Relaxed structures: NiAlGe

A uniaxial stress strained NiAlGe along [110]. Positive strain is tensile. Indices refer to the conventional cell of the ordered crystal (F-43m). The atoms and the rest of the lattice relaxed, so that the only stress is the imposed one.

NiAlGe (F-43m), relaxed in MS-PBEl (VASP):
{"group": "F-43m", "cell": {"a": 5.601}, "sites": [["Al", "4c", 0.25, 0.25, 0.25], ["Ge", "4d", 0.25, 0.25, 0.75], ["Ni", "4a", 0, 0, 0]]}

NiAlGe (F-43m), relaxed in r2SCAN+SOC (our DFT code):
{"group": "F-43m", "cell": {"a": 5.59}, "sites": [["Al", "4c", 0.25, 0.25, 0.25], ["Ge", "4d", 0.25, 0.25, 0.75], ["Ni", "4a", 0, 0, 0]]}

NiAlGe (F-43m), relaxed in rev-vdW-DF2 (CP2K):
{"group": "F-43m", "cell": {"a": 5.663}, "sites": [["Al", "4c", 0.25, 0.25, 0.25], ["Ge", "4d", 0.25, 0.25, 0.75], ["Ni", "4a", 0, 0, 0]]}

NiAlGe (F-43m), +0.8% uniaxial strain along [110], relaxed in r2SCAN (our DFT code):
{"group": "Imm2", "cell": {"a": 3.948, "b": 3.985, "c": 5.572}, "sites": [["Al", "2b", 0, 0.5, 0.7512], ["Ge", "2b", 0, 0.5, 0.2489], ["Ni", "2a", 0, 0, 0.9999]]}

NiAlGe (F-43m), +0.8% uniaxial strain along [110], relaxed in PBEsol (our DFT code):
{"group": "Imm2", "cell": {"a": 3.941, "b": 3.98, "c": 5.568}, "sites": [["Al", "2b", 0, 0.5, 0.7513], ["Ge", "2b", 0, 0.5, 0.2487], ["Ni", "2a", 0, 0, 0.9999]]}

NiAlGe (F-43m), +0.8% uniaxial strain along [110], relaxed in MS-PBEl (VASP):
{"group": "Imm2", "cell": {"a": 3.946, "b": 3.992, "c": 5.591}, "sites": [["Al", "2b", 0, 0.5, 0.2481], ["Ge", "2b", 0, 0.5, 0.7519], ["Ni", "2a", 0, 0, 0]]}

NiAlGe (F-43m), +0.8% uniaxial strain along [110], relaxed in r2SCAN+SOC (our DFT code):
{"group": "Imm2", "cell": {"a": 3.948, "b": 3.985, "c": 5.572}, "sites": [["Al", "2b", 0, 0.5, 0.2487], ["Ge", "2b", 0, 0.5, 0.7512], ["Ni", "2a", 0, 0, 0.0001]]}

NiAlGe (F-43m), +0.8% uniaxial strain along [110], relaxed in HSE06 (our DFT code):
{"group": "Imm2", "cell": {"a": 3.952, "b": 3.982, "c": 5.555}, "sites": [["Al", "2b", 0, 0.5, 0.2489], ["Ge", "2b", 0, 0.5, 0.7512], ["Ni", "2a", 0, 0, 0.9999]]}

NiAlGe (F-43m), +0.8% uniaxial strain along [110], relaxed in HSEsol (our DFT code):
{"group": "Imm2", "cell": {"a": 3.92, "b": 3.952, "c": 5.514}, "sites": [["Al", "2b", 0, 0.5, 0.7511], ["Ge", "2b", 0, 0.5, 0.2488], ["Ni", "2a", 0, 0, 0.0001]]}

NiAlGe (F-43m), +0.8% uniaxial strain along [110], relaxed in rev-vdW-DF2 (CP2K):
{"group": "Imm2", "cell": {"a": 3.998, "b": 4.036, "c": 5.644}, "sites": [["Al", "2b", 0, 0.5, 0.7514], ["Ge", "2b", 0, 0.5, 0.2489], ["Ni", "2a", 0, 0, 0.9998]]}

NiAlGe (F-43m), +1.6% uniaxial strain along [110], relaxed in r2SCAN (our DFT code):
{"group": "Imm2", "cell": {"a": 3.943, "b": 4.016, "c": 5.556}, "sites": [["Al", "2b", 0, 0.5, 0.7523], ["Ge", "2b", 0, 0.5, 0.2478], ["Ni", "2a", 0, 0, 0.9999]]}

NiAlGe (F-43m), +1.6% uniaxial strain along [110], relaxed in r2SCAN+SOC (our DFT code):
{"group": "Imm2", "cell": {"a": 3.942, "b": 4.016, "c": 5.555}, "sites": [["Al", "2b", 0, 0.5, 0.2476], ["Ge", "2b", 0, 0.5, 0.7523], ["Ni", "2a", 0, 0, 0.0001]]}

NiAlGe (F-43m), +1.6% uniaxial strain along [110], relaxed in HSEsol (our DFT code):
{"group": "Imm2", "cell": {"a": 3.919, "b": 3.983, "c": 5.494}, "sites": [["Al", "2b", 0, 0.5, 0.752], ["Ge", "2b", 0, 0.5, 0.248], ["Ni", "2a", 0, 0, 0]]}

NiAlGe (F-43m), +1.6% uniaxial strain along [110], relaxed in rev-vdW-DF2 (CP2K):
{"group": "Imm2", "cell": {"a": 3.992, "b": 4.068, "c": 5.628}, "sites": [["Al", "2b", 0, 0.5, 0.7525], ["Ge", "2b", 0, 0.5, 0.2477], ["Ni", "2a", 0, 0, 0.9998]]}

NiAlGe (F-43m), +2.4% uniaxial strain along [110], relaxed in r2SCAN (our DFT code):
{"group": "Imm2", "cell": {"a": 3.936, "b": 4.048, "c": 5.542}, "sites": [["Al", "2b", 0, 0.5, 0.7535], ["Ge", "2b", 0, 0.5, 0.2467], ["Ni", "2a", 0, 0, 0.9998]]}

NiAlGe (F-43m), +2.4% uniaxial strain along [110], relaxed in PBEsol (our DFT code):
{"group": "Imm2", "cell": {"a": 3.928, "b": 4.043, "c": 5.539}, "sites": [["Al", "2b", 0, 0.5, 0.2464], ["Ge", "2b", 0, 0.5, 0.7534], ["Ni", "2a", 0, 0, 0.0002]]}

NiAlGe (F-43m), +2.4% uniaxial strain along [110], relaxed in LDA (VASP):
{"group": "Imm2", "cell": {"a": 3.895, "b": 4.01, "c": 5.494}, "sites": [["Al", "2b", 0, 0.5, 0.7536], ["Ge", "2b", 0, 0.5, 0.2465], ["Ni", "2a", 0, 0, 0.9998]]}

NiAlGe (F-43m), +2.4% uniaxial strain along [110], relaxed in MS-PBEl (VASP):
{"group": "Imm2", "cell": {"a": 3.934, "b": 4.055, "c": 5.561}, "sites": [["Al", "2b", 0, 0.5, 0.246], ["Ge", "2b", 0, 0.5, 0.7537], ["Ni", "2a", 0, 0, 0.0003]]}

NiAlGe (F-43m), +2.4% uniaxial strain along [110], relaxed in r2SCAN+SOC (our DFT code):
{"group": "Imm2", "cell": {"a": 3.938, "b": 4.048, "c": 5.54}, "sites": [["Al", "2b", 0, 0.5, 0.7534], ["Ge", "2b", 0, 0.5, 0.2468], ["Ni", "2a", 0, 0, 0.9998]]}

NiAlGe (F-43m), +2.4% uniaxial strain along [110], relaxed in HSE06 (our DFT code):
{"group": "Imm2", "cell": {"a": 3.947, "b": 4.046, "c": 5.52}, "sites": [["Al", "2b", 0, 0.5, 0.7528], ["Ge", "2b", 0, 0.5, 0.2472], ["Ni", "2a", 0, 0, 0]]}

NiAlGe (F-43m), +2.4% uniaxial strain along [110], relaxed in HSEsol (our DFT code):
{"group": "Imm2", "cell": {"a": 3.915, "b": 4.015, "c": 5.479}, "sites": [["Al", "2b", 0, 0.5, 0.7528], ["Ge", "2b", 0, 0.5, 0.2472], ["Ni", "2a", 0, 0, 0]]}

NiAlGe (F-43m), +2.4% uniaxial strain along [110], relaxed in rev-vdW-DF2 (CP2K):
{"group": "Imm2", "cell": {"a": 3.986, "b": 4.1, "c": 5.613}, "sites": [["Al", "2b", 0, 0.5, 0.7536], ["Ge", "2b", 0, 0.5, 0.2467], ["Ni", "2a", 0, 0, 0.9998]]}

NiAlGe (F-43m), +2.4% uniaxial strain along [110], other dimensions held, relaxed in r2SCAN (our DFT code):
{"group": "Imm2", "cell": {"a": 3.953, "b": 4.048, "c": 5.59}, "sites": [["Al", "2b", 0, 0.5, 0.2469], ["Ge", "2b", 0, 0.5, 0.7529], ["Ni", "2a", 0, 0, 0.0002]]}

NiAlGe (F-43m), +2.4% uniaxial strain along [110], other dimensions held, relaxed in PBEsol (our DFT code):
{"group": "Imm2", "cell": {"a": 3.948, "b": 4.043, "c": 5.584}, "sites": [["Al", "2b", 0, 0.5, 0.2469], ["Ge", "2b", 0, 0.5, 0.7529], ["Ni", "2a", 0, 0, 0.0002]]}

NiAlGe (F-43m), +2.4% uniaxial strain along [110], other dimensions held, relaxed in r2SCAN+SOC (our DFT code):
{"group": "Imm2", "cell": {"a": 3.953, "b": 4.048, "c": 5.591}, "sites": [["Al", "2b", 0, 0.5, 0.2469], ["Ge", "2b", 0, 0.5, 0.7529], ["Ni", "2a", 0, 0, 0.0002]]}

NiAlGe (F-43m), +2.4% uniaxial strain along [110], other dimensions held, relaxed in rev-vdW-DF2 (CP2K):
{"group": "Imm2", "cell": {"a": 4.004, "b": 4.1, "c": 5.663}, "sites": [["Al", "2b", 0, 0.5, 0.7531], ["Ge", "2b", 0, 0.5, 0.2471], ["Ni", "2a", 0, 0, 0.9998]]}
